Relaxed structures: BAs

In BAs, a fraction x of the As atoms was replaced by P. Every composition used one cell of 8 atoms with 4 of these sites, and the atoms and the lattice relaxed.

BAs (P63mc), relaxed in optB86b-vdW (VASP):
{"group": "P6_3mc", "cell": {"a": 3.383, "c": 5.604}, "sites": [["As", "2b", "1/3", "2/3", 0.875], ["B", "2b", "1/3", "2/3", 0.501]]}

BAs (P63mc), relaxed in vdW-DF3-opt1 (Quantum ESPRESSO):
{"group": "P6_3mc", "cell": {"a": 3.374, "c": 5.589}, "sites": [["As", "2b", "1/3", "2/3", 0.625], ["B", "2b", "1/3", "2/3", 0.999]]}

BAs (P63mc), relaxed in HISS (our DFT code):
{"group": "P6_3mc", "cell": {"a": 3.343, "c": 5.534}, "sites": [["As", "2b", "1/3", "2/3", 0.3752], ["B", "2b", "1/3", "2/3", 0.0008]]}

B4As3P (Cm), relaxed in HSE06 (our DFT code):
{"group": "Cm", "cell": {"a": 12.383, "b": 3.313, "c": 5.741, "beta": 117.58}, "sites": [["As", "2a", 0.0607, 0, 0.7272], ["As", "2a", 0.0637, 0.5, 0.2306], ["As", "2a", 0.313, 0.5, 0.1447], ["B", "2a", 0.2503, 0, 0.9083], ["B", "2a", 0.2536, 0.5, 0.4288], ["B", "2a", 0.4943, 0, 0.8285], ["B", "2a", 0.4999, 0.5, 0.3325], ["P", "2a", 0.3125, 0, 0.6474]]}

B4As3P (Cm), relaxed in optB86b-vdW (VASP):
{"group": "Cm", "cell": {"a": 12.472, "b": 3.335, "c": 5.778, "beta": 117.56}, "sites": [["As", "2a", 0.0607, 0, 0.7272], ["As", "2a", 0.0639, 0.5, 0.2307], ["As", "2a", 0.313, 0.5, 0.1447], ["B", "2a", 0.2504, 0, 0.9074], ["B", "2a", 0.254, 0.5, 0.4301], ["B", "2a", 0.4936, 0, 0.8279], ["B", "2a", 0.4999, 0.5, 0.3324], ["P", "2a", 0.3125, 0, 0.6476]]}

B4As3P (Cm), relaxed in HISS (our DFT code):
{"group": "Cm", "cell": {"a": 12.334, "b": 3.3, "c": 5.718, "beta": 117.58}, "sites": [["As", "2a", 0.187, 0, 0.8552], ["As", "2a", 0.4364, 0, 0.7694], ["As", "2a", 0.4392, 0.5, 0.2728], ["B", "2a", 0.0001, 0, 0.6675], ["B", "2a", 0.0056, 0.5, 0.1713], ["B", "2a", 0.2465, 0, 0.5716], ["B", "2a", 0.2497, 0.5, 0.0914], ["P", "2a", 0.1875, 0.5, 0.3526]]}

B2AsP (Cm), relaxed in HSE06 (our DFT code):
{"group": "Cm", "cell": {"a": 12.22, "b": 3.269, "c": 5.665, "beta": 117.56}, "sites": [["As", "2a", 0.0643, 0.5, 0.2327], ["As", "2a", 0.3113, 0.5, 0.1434], ["B", "2a", 0.0006, 0, 0.3419], ["B", "2a", 0.2451, 0, 0.9023], ["B", "2a", 0.2541, 0.5, 0.43], ["B", "2a", 0.4984, 0, 0.8243], ["P", "2a", 0.0607, 0, 0.7254], ["P", "2a", 0.3135, 0, 0.6479]]}

B2AsP (Cm), relaxed in optB86b-vdW (VASP):
{"group": "Cm", "cell": {"a": 12.295, "b": 3.287, "c": 5.697, "beta": 117.52}, "sites": [["As", "2a", 0.1887, 0, 0.8567], ["As", "2a", 0.4355, 0, 0.7671], ["B", "2a", 0.0018, 0.5, 0.1767], ["B", "2a", 0.2454, 0, 0.5685], ["B", "2a", 0.2555, 0.5, 0.0992], ["B", "2a", 0.4993, 0.5, 0.6571], ["P", "2a", 0.1864, 0.5, 0.3518], ["P", "2a", 0.4394, 0.5, 0.2748]]}

B2AsP (Cm), relaxed in vdW-DF3-opt1 (Quantum ESPRESSO):
{"group": "Cm", "cell": {"a": 12.267, "b": 3.28, "c": 5.684, "beta": 117.53}, "sites": [["As", "2a", 0.1887, 0, 0.8568], ["As", "2a", 0.4355, 0, 0.7671], ["B", "2a", 0.0018, 0.5, 0.1767], ["B", "2a", 0.2455, 0, 0.5686], ["B", "2a", 0.2554, 0.5, 0.0991], ["B", "2a", 0.4993, 0.5, 0.6572], ["P", "2a", 0.1864, 0.5, 0.3518], ["P", "2a", 0.4394, 0.5, 0.2747]]}

B2AsP (Cm), relaxed in HISS (our DFT code):
{"group": "Cm", "cell": {"a": 12.176, "b": 3.256, "c": 5.644, "beta": 117.56}, "sites": [["As", "2a", 0.1887, 0, 0.8565], ["As", "2a", 0.4358, 0, 0.7673], ["B", "2a", 0.0015, 0.5, 0.1754], ["B", "2a", 0.246, 0, 0.5704], ["B", "2a", 0.2548, 0.5, 0.0973], ["B", "2a", 0.4994, 0.5, 0.6583], ["P", "2a", 0.1866, 0.5, 0.3522], ["P", "2a", 0.4393, 0.5, 0.2746]]}

B4AsP3 (Cm), relaxed in optB86b-vdW (VASP):
{"group": "Cm", "cell": {"a": 12.13, "b": 3.241, "c": 5.615, "beta": 117.53}, "sites": [["As", "2a", 0.4372, 0, 0.1054], ["B", "2a", 0.0013, 0.5, 0.8254], ["B", "2a", 0.0052, 0, 0.348], ["B", "2a", 0.2447, 0, 0.9122], ["B", "2a", 0.2509, 0.5, 0.4167], ["P", "2a", 0.1856, 0.5, 0.0185], ["P", "2a", 0.1888, 0, 0.5225], ["P", "2a", 0.4383, 0.5, 0.6034]]}

B4AsP3 (Cm), relaxed in HISS (our DFT code):
{"group": "Cm", "cell": {"a": 12.023, "b": 3.214, "c": 5.569, "beta": 117.56}, "sites": [["As", "2a", 0.4374, 0, 0.1055], ["B", "2a", 0.0011, 0.5, 0.8263], ["B", "2a", 0.0045, 0, 0.3462], ["B", "2a", 0.2454, 0, 0.9127], ["B", "2a", 0.2508, 0.5, 0.4167], ["P", "2a", 0.1858, 0.5, 0.0187], ["P", "2a", 0.1887, 0, 0.5224], ["P", "2a", 0.4383, 0.5, 0.6035]]}

BP (P63mc), relaxed in optB86b-vdW (VASP):
{"group": "P6_3mc", "cell": {"a": 3.195, "c": 5.302}, "sites": [["B", "2b", "1/3", "2/3", 0.501], ["P", "2b", "1/3", "2/3", 0.875]]}

BP (P63mc), relaxed in vdW-DF3-opt1 (Quantum ESPRESSO):
{"group": "P6_3mc", "cell": {"a": 3.188, "c": 5.291}, "sites": [["B", "2b", "1/3", "2/3", 0.501], ["P", "2b", "1/3", "2/3", 0.875]]}

BP (P63mc), relaxed in HISS (our DFT code):
{"group": "P6_3mc", "cell": {"a": 3.172, "c": 5.26}, "sites": [["B", "2b", "1/3", "2/3", 0.0008], ["P", "2b", "1/3", "2/3", 0.3752]]}
